AgCuFe2O4 (P-6m2)

The starting structure is a calculated one from the Open Quantum Materials Database.

Structure relaxed by r2SCAN in the program VASP. Also run on that structure: the hybrid HSE06 (VASP) and local-orbital LDA+U (GPAW; U = 5.0 eV on Cu 3d, U = 4.0 eV on Fe 3d). Relaxed separately: PBEsol (VASP).

Computing times, on virtual CPUs of a shared AMD EPYC server
Method | k-points | One run
r2SCAN (VASP) | 15×15×3 | not given
r2SCAN (GPAW) | 15×15×3 | 6.1 min on 8 CPUs
PBEsol (VASP) | 15×15×3 | not given
LDA+U (GPAW) | 15×15×3 | 17 min on 4 CPUs
SCAN+rVV10 (VASP) | 15×15×3 | not given
HSE06 (VASP) | 8×8×2 | not given
PBEsol+DMFT (w2dynamics) | 20×20×4 | not given
One run is the wall time to compute the 8-atom cell from scratch, at fixed geometry with those k-points, plus any analysis of its bands, orbitals and charges, which differs between methods. DMFT's k-points and times are for primitive cells, which can have fewer atoms, and one run covers its bands and all the iterations of its loop.

The density of states is a broadened average over interpolated bands, and can be 20% or more from the value at the Fermi level itself. The spins were started parallel, and another order may lie lower.

data_AgCuFe2O4
_symmetry_space_group_name_H-M 'P-6m2'
_symmetry_Int_Tables_number 187
_cell_length_a 3.023
_cell_length_b 3.023
_cell_length_c 11.987
_cell_angle_alpha 90
_cell_angle_beta 90
_cell_angle_gamma 120
loop_
_atom_site_label
_atom_site_fract_x
_atom_site_fract_y
_atom_site_fract_z
O1 0.6667 0.3333 0.1737
O2 0 0 0.3476
Fe1 0.3333 0.6667 0.2601
Cu1 0 0 0.5
Ag1 0.6667 0.3333 0

Property | Method and value
Band gap (eV) | r2SCAN gives 0.50, HSE06 gives 1.62, PBEsol gives 0.00, LDA+U gives 0.91
Formation energy (eV/atom) | r2SCAN gives −1.179
Spin moment per atom (μB) | r2SCAN gives 1.25, HSE06 gives 1.25, PBEsol gives 0.26, LDA+U gives 1.25
Volume per atom (Å³) | r2SCAN gives 11.85
Density of states at E_F (states/eV per atom) | PBEsol gives 0.86

In r2SCAN the valence edge is mainly Cu d; the conduction edge is mainly Fe d. Dynamical mean-field theory (PBEsol+DMFT in w2dynamics; U = 7.2 eV and J = 0.82 eV on Fe d; a static U of 8 eV on O p) describes the paramagnet at 600 K. Such results depend on U and J, and a gap is typically 0.6 eV off. The paramagnet is an insulator, whose states are 10% Fe d just below the gap and 17% just above. It has a gap of about 2.2 eV and unscreened d moments of up to 4.7 μB.

At 0 K, the machine-learned potential SevenNet-l3i5 finds no imaginary vibration in a supercell of 32 atoms.